Relaxed structures: Hf4Zr2FeAs2

A uniaxial stress strained Hf4Zr2FeAs2 along [010]. Positive strain is tensile. Indices refer to the conventional cell of the ordered crystal (Amm2). On the hexagonal axes of the simpler crystal in which Hf and Zr aren't told apart, [010] is of the type <10-10>. The atoms and the rest of the lattice relaxed, so that the only stress is the imposed one.

Hf4Zr2FeAs2 (Amm2), relaxed in SOGGA (VASP):
{"group": "Amm2", "cell": {"a": 3.45, "b": 12.816, "c": 7.412}, "sites": [["As", "4e", 0.5, 0.1659, 0.5003], ["Fe", "2a", 0, 0, 0.9991], ["Hf", "2a", 0, 0, 0.4101], ["Hf", "2b", 0.5, 0, 0.7515], ["Hf", "4d", 0, 0.2046, 0.7952], ["Zr", "4e", 0.5, 0.125, 0.1242]]}

Hf4Zr2FeAs2 (Amm2), relaxed in HSE12 (our DFT code):
{"group": "Amm2", "cell": {"a": 3.474, "b": 13.017, "c": 7.519}, "sites": [["As", "4e", 0.5, 0.1661, 0.5001], ["Fe", "2a", 0, 0, 0.9997], ["Hf", "2a", 0, 0, 0.4089], ["Hf", "2b", 0.5, 0, 0.7537], ["Hf", "4d", 0, 0.2045, 0.7955], ["Zr", "4e", 0.5, 0.124, 0.1232]]}

Hf4Zr2FeAs2 (Amm2), -1% uniaxial strain along [010], relaxed in r2SCAN (our DFT code):
{"group": "Amm2", "cell": {"a": 3.512, "b": 12.817, "c": 7.515}, "sites": [["As", "4e", 0.5, 0.1657, 0.5004], ["Fe", "2a", 0, 0, 0.9969], ["Hf", "2a", 0, 0, 0.4104], ["Hf", "2b", 0.5, 0, 0.7529], ["Hf", "4d", 0, 0.2043, 0.7955], ["Zr", "4e", 0.5, 0.1242, 0.124]]}

Hf4Zr2FeAs2 (Amm2), -1% uniaxial strain along [010], relaxed in PBEsol (our DFT code):
{"group": "Amm2", "cell": {"a": 3.476, "b": 12.715, "c": 7.449}, "sites": [["As", "4e", 0.5, 0.1659, 0.5001], ["Fe", "2a", 0, 0, 0.9983], ["Hf", "2a", 0, 0, 0.4106], ["Hf", "2b", 0.5, 0, 0.7518], ["Hf", "4d", 0, 0.2047, 0.795], ["Zr", "4e", 0.5, 0.1247, 0.1245]]}

Hf4Zr2FeAs2 (Amm2), -1% uniaxial strain along [010], relaxed in SOGGA (VASP):
{"group": "Amm2", "cell": {"a": 3.463, "b": 12.688, "c": 7.432}, "sites": [["As", "4e", 0.5, 0.1659, 0.5002], ["Fe", "2a", 0, 0, 0.9977], ["Hf", "2a", 0, 0, 0.4105], ["Hf", "2b", 0.5, 0, 0.7517], ["Hf", "4d", 0, 0.2046, 0.7952], ["Zr", "4e", 0.5, 0.1248, 0.1247]]}

Hf4Zr2FeAs2 (Amm2), -1% uniaxial strain along [010], relaxed in HSE06 (our DFT code):
{"group": "Amm2", "cell": {"a": 3.486, "b": 12.878, "c": 7.538}, "sites": [["As", "4e", 0.5, 0.166, 0.5001], ["Fe", "2a", 0, 0, 0.9986], ["Hf", "2a", 0, 0, 0.4094], ["Hf", "2b", 0.5, 0, 0.7538], ["Hf", "4d", 0, 0.2046, 0.7955], ["Zr", "4e", 0.5, 0.1238, 0.1236]]}

Hf4Zr2FeAs2 (Amm2), -1% uniaxial strain along [010], relaxed in HSE12 (our DFT code):
{"group": "Amm2", "cell": {"a": 3.483, "b": 12.886, "c": 7.541}, "sites": [["As", "4e", 0.5, 0.166, 0.5001], ["Fe", "2a", 0, 0, 0.9984], ["Hf", "2a", 0, 0, 0.4091], ["Hf", "2b", 0.5, 0, 0.7537], ["Hf", "4d", 0, 0.2046, 0.7956], ["Zr", "4e", 0.5, 0.1238, 0.1236]]}

Hf4Zr2FeAs2 (Amm2), -2% uniaxial strain along [010], relaxed in r2SCAN (our DFT code):
{"group": "Amm2", "cell": {"a": 3.528, "b": 12.687, "c": 7.533}, "sites": [["As", "4e", 0.5, 0.1656, 0.5003], ["Fe", "2a", 0, 0, 0.9952], ["Hf", "2a", 0, 0, 0.4107], ["Hf", "2b", 0.5, 0, 0.7531], ["Hf", "4d", 0, 0.2044, 0.7957], ["Zr", "4e", 0.5, 0.1239, 0.1245]]}

Hf4Zr2FeAs2 (Amm2), -2% uniaxial strain along [010], relaxed in PBEsol (our DFT code):
{"group": "Amm2", "cell": {"a": 3.491, "b": 12.586, "c": 7.468}, "sites": [["As", "4e", 0.5, 0.1658, 0.4999], ["Fe", "2a", 0, 0, 0.9969], ["Hf", "2a", 0, 0, 0.411], ["Hf", "2b", 0.5, 0, 0.7521], ["Hf", "4d", 0, 0.2047, 0.7951], ["Zr", "4e", 0.5, 0.1245, 0.125]]}

Hf4Zr2FeAs2 (Amm2), -2% uniaxial strain along [010], relaxed in SOGGA (VASP):
{"group": "Amm2", "cell": {"a": 3.477, "b": 12.56, "c": 7.451}, "sites": [["As", "4e", 0.5, 0.1658, 0.5001], ["Fe", "2a", 0, 0, 0.9962], ["Hf", "2a", 0, 0, 0.4109], ["Hf", "2b", 0.5, 0, 0.7519], ["Hf", "4d", 0, 0.2047, 0.7952], ["Zr", "4e", 0.5, 0.1246, 0.1251]]}

Hf4Zr2FeAs2 (Amm2), -2% uniaxial strain along [010], relaxed in HSE06 (our DFT code):
{"group": "Amm2", "cell": {"a": 3.496, "b": 12.748, "c": 7.561}, "sites": [["As", "4e", 0.5, 0.1659, 0.5], ["Fe", "2a", 0, 0, 0.9975], ["Hf", "2a", 0, 0, 0.4096], ["Hf", "2b", 0.5, 0, 0.7538], ["Hf", "4d", 0, 0.2047, 0.7956], ["Zr", "4e", 0.5, 0.1237, 0.1239]]}

Hf4Zr2FeAs2 (Amm2), -2% uniaxial strain along [010], relaxed in HSE12 (our DFT code):
{"group": "Amm2", "cell": {"a": 3.492, "b": 12.756, "c": 7.565}, "sites": [["As", "4e", 0.5, 0.1659, 0.5], ["Fe", "2a", 0, 0, 0.9974], ["Hf", "2a", 0, 0, 0.4093], ["Hf", "2b", 0.5, 0, 0.7537], ["Hf", "4d", 0, 0.2046, 0.7958], ["Zr", "4e", 0.5, 0.1238, 0.124]]}

Hf4Zr2FeAs2 (Amm2), -3% uniaxial strain along [010], relaxed in r2SCAN (our DFT code):
{"group": "Amm2", "cell": {"a": 3.546, "b": 12.558, "c": 7.55}, "sites": [["As", "4e", 0.5, 0.1655, 0.5002], ["Fe", "2a", 0, 0, 0.9934], ["Hf", "2a", 0, 0, 0.4111], ["Hf", "2b", 0.5, 0, 0.7534], ["Hf", "4d", 0, 0.2044, 0.7959], ["Zr", "4e", 0.5, 0.1237, 0.125]]}

Hf4Zr2FeAs2 (Amm2), -3% uniaxial strain along [010], relaxed in PBEsol (our DFT code):
{"group": "Amm2", "cell": {"a": 3.507, "b": 12.458, "c": 7.487}, "sites": [["As", "4e", 0.5, 0.1657, 0.4997], ["Fe", "2a", 0, 0, 0.9955], ["Hf", "2a", 0, 0, 0.4114], ["Hf", "2b", 0.5, 0, 0.7525], ["Hf", "4d", 0, 0.2048, 0.7951], ["Zr", "4e", 0.5, 0.1243, 0.1255]]}

Hf4Zr2FeAs2 (Amm2), -3% uniaxial strain along [010], relaxed in SOGGA (VASP):
{"group": "Amm2", "cell": {"a": 3.494, "b": 12.432, "c": 7.469}, "sites": [["As", "4e", 0.5, 0.1657, 0.4999], ["Fe", "2a", 0, 0, 0.9949], ["Hf", "2a", 0, 0, 0.4113], ["Hf", "2b", 0.5, 0, 0.7523], ["Hf", "4d", 0, 0.2047, 0.7953], ["Zr", "4e", 0.5, 0.1244, 0.1256]]}

Hf4Zr2FeAs2 (Amm2), -3% uniaxial strain along [010], relaxed in HSE06 (our DFT code):
{"group": "Amm2", "cell": {"a": 3.506, "b": 12.617, "c": 7.584}, "sites": [["As", "4e", 0.5, 0.1658, 0.4999], ["Fe", "2a", 0, 0, 0.9965], ["Hf", "2a", 0, 0, 0.4099], ["Hf", "2b", 0.5, 0, 0.7538], ["Hf", "4d", 0, 0.2047, 0.7958], ["Zr", "4e", 0.5, 0.1236, 0.1242]]}

Hf4Zr2FeAs2 (Amm2), -3% uniaxial strain along [010], relaxed in HSE12 (our DFT code):
{"group": "Amm2", "cell": {"a": 3.502, "b": 12.626, "c": 7.589}, "sites": [["As", "4e", 0.5, 0.1658, 0.4999], ["Fe", "2a", 0, 0, 0.9965], ["Hf", "2a", 0, 0, 0.4094], ["Hf", "2b", 0.5, 0, 0.7538], ["Hf", "4d", 0, 0.2047, 0.7959], ["Zr", "4e", 0.5, 0.1237, 0.1243]]}

Hf4Zr2FeAs2 (Amm2), -3% uniaxial strain along [010], other dimensions held, relaxed in r2SCAN (our DFT code):
{"group": "Amm2", "cell": {"a": 3.499, "b": 12.558, "c": 7.493}, "sites": [["As", "4e", 0.5, 0.1656, 0.5002], ["Fe", "2a", 0, 0, 0.9953], ["Hf", "2a", 0, 0, 0.411], ["Hf", "2b", 0.5, 0, 0.7525], ["Hf", "4d", 0, 0.2046, 0.7954], ["Zr", "4e", 0.5, 0.1242, 0.125]]}

Hf4Zr2FeAs2 (Amm2), -3% uniaxial strain along [010], other dimensions held, relaxed in PBEsol (our DFT code):
{"group": "Amm2", "cell": {"a": 3.463, "b": 12.458, "c": 7.429}, "sites": [["As", "4e", 0.5, 0.1658, 0.4998], ["Fe", "2a", 0, 0, 0.9968], ["Hf", "2a", 0, 0, 0.4113], ["Hf", "2b", 0.5, 0, 0.7516], ["Hf", "4d", 0, 0.2049, 0.7948], ["Zr", "4e", 0.5, 0.1247, 0.1255]]}

Hf4Zr2FeAs2 (Amm2), -3% uniaxial strain along [010], other dimensions held, relaxed in SOGGA (VASP):
{"group": "Amm2", "cell": {"a": 3.45, "b": 12.432, "c": 7.412}, "sites": [["As", "4e", 0.5, 0.1658, 0.5], ["Fe", "2a", 0, 0, 0.9962], ["Hf", "2a", 0, 0, 0.4112], ["Hf", "2b", 0.5, 0, 0.7515], ["Hf", "4d", 0, 0.2048, 0.795], ["Zr", "4e", 0.5, 0.1248, 0.1256]]}

Hf4Zr2FeAs2 (Amm2), -3% uniaxial strain along [010], other dimensions held, relaxed in HSE06 (our DFT code):
{"group": "Amm2", "cell": {"a": 3.476, "b": 12.617, "c": 7.515}, "sites": [["As", "4e", 0.5, 0.1658, 0.4999], ["Fe", "2a", 0, 0, 0.9974], ["Hf", "2a", 0, 0, 0.4099], ["Hf", "2b", 0.5, 0, 0.7532], ["Hf", "4d", 0, 0.2047, 0.7955], ["Zr", "4e", 0.5, 0.1239, 0.1243]]}

Hf4Zr2FeAs2 (Amm2), -3% uniaxial strain along [010], other dimensions held, relaxed in HSE12 (our DFT code):
{"group": "Amm2", "cell": {"a": 3.474, "b": 12.626, "c": 7.519}, "sites": [["As", "4e", 0.5, 0.1659, 0.5], ["Fe", "2a", 0, 0, 0.9972], ["Hf", "2a", 0, 0, 0.4095], ["Hf", "2b", 0.5, 0, 0.7531], ["Hf", "4d", 0, 0.2047, 0.7957], ["Zr", "4e", 0.5, 0.1239, 0.1244]]}
